Orthorhombic K2PbSnICl5 from first principles

K2PbSnICl5 was modelled from Cs2PbSnBr6 (P4/mmm; itself made from CsPbBr3 by substitution) by replacing Br by Cl, then replacing 16.7% of the Cl by I in an ordered pattern, then replacing Cs by K.

How was it computed?
PBE: plane-wave DFT (VASP), gave the structure
HSE06: hybrid DFT (VASP), at the PBE geometry
PET-MAD-S 1.6+D3(BJ): machine-learned potential, relaxed for itself

Computing times, on virtual CPUs of a shared server
Method | k-points | One run
PBE (VASP) | 4×4×2 | 3.1 min on 1 CPU
HSE06 (VASP) | 2×2×1 | 4.7 min on 1 CPU
PET-MAD-S 1.6+D3(BJ) | n/a | under 1 s on 1 CPU
One run is the wall time to compute the 10-atom cell from scratch, at fixed geometry with those k-points, plus any analysis of its bands, orbitals and charges, which differs between methods.

A machine-learned potential finds that this structure, once disturbed, distorts and gains at least 90 meV per atom. Spin-orbit coupling is left out of the properties listed below, though the crystal holds I and Pb. The formation energy's elemental references include the I2 molecule.

Where are the atoms?
The crystal is orthorhombic, Pmmm (No. 47), with a = 5.614 Å, b = 6.142 Å, c = 11.232 Å. Its sites are I 1b (1/2, 0, 0); Cl 1e (0, 1/2, 0), 2t (1/2, 1/2, 0.2563), 1d (1/2, 0, 1/2), 1g (0, 1/2, 1/2); Sn 1h (1/2, 1/2, 1/2); K 2q (0, 0, 0.2742); Pb 1f (1/2, 1/2, 0).

What does the calculation predict?
Property | Method and value
Band gap (eV) | PBE gives 1.09, HSE06 gives 1.81
Formation energy (eV/atom) | PBE gives −1.313, PET-MAD-S 1.6+D3(BJ) gives −1.532
Volume per atom (Å³) | PBE gives 38.73, PET-MAD-S 1.6+D3(BJ) gives 36.75
Harmonic-mean electron mass (m_e) | PBE gives 0.256

In PBE the gap is direct; the valence edge is mainly Cl p and Pb s; the conduction edge is mainly Sn p.

What is known of its stability?
At 0 K, PET-MAD-S 1.6+D3(BJ) finds it unstable, with imaginary vibration at the zone centre (down to 113i cm⁻¹).